Relaxed structures: CuInO2

In CuInO2, every Cu atom was replaced by Na, Ag or Hg. Each began in the structure of CuInO2, and the atoms and the lattice relaxed within its symmetry.

HgInO2 (R-3m), unstable to distortion according to a learned potential, relaxed in PBEsol (VASP):
{"group": "R-3m", "cell": {"a": 3.287, "c": 20.318}, "sites": [["Hg", "3a", 0, 0, 0], ["In", "3b", 0, 0, 0.5], ["O", "6c", 0, 0, 0.1131]]}

NaInO2 (R-3m), held on the lattice of CuInO2, relaxed in PBEsol (VASP):
{"group": "R-3m", "cell": {"a": 3.31, "c": 17.307}, "sites": [["In", "3b", 0, 0, 0.5], ["Na", "3a", 0, 0, 0], ["O", "6c", 0, 0, 0.1115]]}
